Relaxed structures: Fe3Co2Pt

The amount of Ru in Fe3Co2Pt was varied, by putting it in place of one Co atom (site 2 of 3) in cells of 24 and 12 atoms. In each cell the atoms and the lattice relaxed.

Ru substituting for Co (site 2 of 3) in Fe3Co2Pt (P4/mmm), 12.5% Ru, spin-polarized, relaxed in PBEsol (VASP):
{"group": "I4/mmm", "cell": {"a": 5.367, "c": 19.977}, "sites": [["Co", "2b", 0, 0, 0.5], ["Co", "4c", 0, 0.5, 0], ["Co", "4e", 0, 0, 0.1592], ["Co", "4e", 0, 0, 0.3369], ["Fe", "8f", 0.25, 0.25, 0.25], ["Fe", "16m", 0.2448, 0.2448, 0.4224], ["Pt", "8g", 0, 0.5, 0.1634], ["Ru", "2a", 0, 0, 0]]}
